Relaxed structures: GeSi2N4

In GeSi2N4, one Ge atom in 4 was replaced by In or Bi. All runs used one cell of 28 atoms, in which the atoms and the lattice relaxed.

In substituting for Ge in GeSi2N4 (Cc), 1 in 4, spin-polarized, relaxed in PBE (VASP):
28
Lattice="-6.6187 -0.0011 0.0268 -0.0199 -4.7865 4.7753 -0.0183 4.7399 4.7285" pbc="T T T"
Si -1.655 -0.639 0.654
In -4.996 -1.73 1.817
N -4.738 0.299 2.144
N -0.225 2.033 2.262
N -1.908 -0.303 2.412
N -3.099 2.392 2.722
N -0.025 -2.498 2.818
Si -3.324 0.67 3.019
Si -0.916 -1.248 3.584
Ge -6.632 1.694 4.083
Ge -3.312 -3.077 4.206
N -6.43 -0.135 4.454
N -5.147 2.623 4.517
N -0.222 -4.535 4.811
N -1.906 -2.043 4.759
N -3.526 0.302 4.784
N -4.83 -2.353 5.076
N -1.467 2.356 5.089
Si -4.986 -0.604 5.364
Si -5.808 -3.544 5.952
Si -2.431 1.143 5.96
Ge -1.685 -1.776 6.539
N -1.418 0.008 6.83
N -5.195 -0.294 7.136
N -3.352 1.936 7.145
Si -0.054 0.535 7.776
Si -4.165 -1.233 8.276
N -3.127 -0.173 9.257

Bi substituting for Ge in GeSi2N4 (Cc), 1 in 4, spin-polarized, relaxed in PBE (VASP):
28
Lattice="-6.647 -0.0092 0.025 -0.0243 -4.8291 4.7904 -0.0112 4.7769 4.7381" pbc="T T T"
Si -1.658 -0.66 0.665
Bi -5.029 -1.745 1.832
N -4.72 0.407 2.134
N -0.229 2.056 2.258
N -1.924 -0.31 2.427
N -3.096 2.424 2.734
N -0.108 -2.571 2.884
Si -3.301 0.708 3.049
Si -0.956 -1.264 3.614
Ge -0.025 1.694 4.043
Ge -3.319 -3.125 4.249
N -6.449 -0.155 4.434
N -5.167 2.621 4.466
N -0.225 -4.588 4.846
N -1.927 -2.072 4.787
N -3.531 0.305 4.796
N -4.85 -2.363 5.067
N -1.458 2.364 5.103
Si -4.996 -0.611 5.365
Si -5.851 -3.536 5.943
Si -2.416 1.13 5.96
Ge -1.695 -1.796 6.558
N -1.417 -0.013 6.84
N -5.225 -0.303 7.142
N -3.317 1.903 7.181
Si -0.065 0.496 7.811
Si -4.179 -1.243 8.271
N -3.142 -0.2 9.288
